Relaxed structures: Mo2Ga5

Shear strain was applied to Mo2Ga5 between [100] and [001]. The strain is the decrease of the right angle between them, in hundredths of a radian. Only the atoms relaxed in the strained cells.

Mo2Ga5 (P4/mbm), +1.8% shear strain between [100] and [001], relaxed in PBE (GPAW):
{"group": "P2_1/c", "cell": {"a": 2.738, "b": 9.132, "c": 9.132, "beta": 91.03}, "sites": [["Ga", "2c", 0, 0, 0.5], ["Ga", "4e", 0.0009, 0.0593, 0.7988], ["Ga", "4e", 0.0063, 0.7012, 0.4408], ["Mo", "4e", 0.4968, 0.1794, 0.3205]]}

Mo2Ga5 (P4/mbm), +3.6% shear strain between [100] and [001], relaxed in PBE (GPAW):
{"group": "P2_1/c", "cell": {"a": 2.738, "b": 9.132, "c": 9.133, "beta": 92.06}, "sites": [["Ga", "2c", 0, 0, 0.5], ["Ga", "4e", 0.0019, 0.0595, 0.7986], ["Ga", "4e", 0.0124, 0.7012, 0.4409], ["Mo", "4e", 0.494, 0.1792, 0.3204]]}

Mo2Ga5 (P4/mbm), +5.4% shear strain between [100] and [001], relaxed in PBE (GPAW):
{"group": "P2_1/c", "cell": {"a": 2.739, "b": 9.132, "c": 9.135, "beta": 93.09}, "sites": [["Ga", "2c", 0, 0, 0.5], ["Ga", "4e", 0.0035, 0.0599, 0.7985], ["Ga", "4e", 0.0185, 0.7012, 0.4411], ["Mo", "4e", 0.4918, 0.1791, 0.3201]]}
